Relaxed structures: Ba2ZrTaO6

A uniaxial stress strained Ba2ZrTaO6 along [100]. Positive strain is tensile. The atoms and the rest of the lattice relaxed, so that the only stress is the imposed one.

Ba2ZrTaO6 (P4/mmm), -2% uniaxial strain along [100], relaxed in PBE (Quantum ESPRESSO):
{"group": "Pmmm", "cell": {"a": 4.088, "b": 4.192, "c": 8.411}, "sites": [["Ba", "2q", 0, 0, 0.2501], ["O", "1b", 0.5, 0, 0], ["O", "1d", 0.5, 0, 0.5], ["O", "1e", 0, 0.5, 0], ["O", "1g", 0, 0.5, 0.5], ["O", "2t", 0.5, 0.5, 0.2425], ["Ta", "1f", 0.5, 0.5, 0], ["Zr", "1h", 0.5, 0.5, 0.5]]}

Ba2ZrTaO6 (P4/mmm), -1% uniaxial strain along [100], relaxed in PBE (Quantum ESPRESSO):
{"group": "Pmmm", "cell": {"a": 4.13, "b": 4.182, "c": 8.393}, "sites": [["Ba", "2q", 0, 0, 0.2501], ["O", "1b", 0.5, 0, 0], ["O", "1d", 0.5, 0, 0.5], ["O", "1e", 0, 0.5, 0], ["O", "1g", 0, 0.5, 0.5], ["O", "2t", 0.5, 0.5, 0.2425], ["Ta", "1f", 0.5, 0.5, 0], ["Zr", "1h", 0.5, 0.5, 0.5]]}

Ba2ZrTaO6 (P4/mmm), +1% uniaxial strain along [100], relaxed in PBE (Quantum ESPRESSO):
{"group": "Pmmm", "cell": {"a": 4.163, "b": 4.214, "c": 8.357}, "sites": [["Ba", "2q", 0, 0, 0.25], ["O", "1b", 0.5, 0, 0], ["O", "1d", 0.5, 0, 0.5], ["O", "1e", 0, 0.5, 0], ["O", "1g", 0, 0.5, 0.5], ["O", "2t", 0.5, 0.5, 0.2425], ["Ta", "1f", 0.5, 0.5, 0], ["Zr", "1h", 0.5, 0.5, 0.5]]}

Ba2ZrTaO6 (P4/mmm), +2% uniaxial strain along [100], relaxed in PBE (Quantum ESPRESSO):
{"group": "Pmmm", "cell": {"a": 4.154, "b": 4.255, "c": 8.339}, "sites": [["Ba", "2q", 0, 0, 0.2497], ["O", "1b", 0.5, 0, 0], ["O", "1d", 0.5, 0, 0.5], ["O", "1e", 0, 0.5, 0], ["O", "1g", 0, 0.5, 0.5], ["O", "2t", 0.5, 0.5, 0.2425], ["Ta", "1f", 0.5, 0.5, 0], ["Zr", "1h", 0.5, 0.5, 0.5]]}

Ba2ZrTaO6 (P4/mmm), +2% uniaxial strain along [100], other dimensions held, relaxed in PBE (Quantum ESPRESSO):
{"group": "Pmmm", "cell": {"a": 4.172, "b": 4.255, "c": 8.375}, "sites": [["Ba", "2q", 0, 0, 0.2497], ["O", "1b", 0.5, 0, 0], ["O", "1d", 0.5, 0, 0.5], ["O", "1e", 0, 0.5, 0], ["O", "1g", 0, 0.5, 0.5], ["O", "2t", 0.5, 0.5, 0.2423], ["Ta", "1f", 0.5, 0.5, 0], ["Zr", "1h", 0.5, 0.5, 0.5]]}
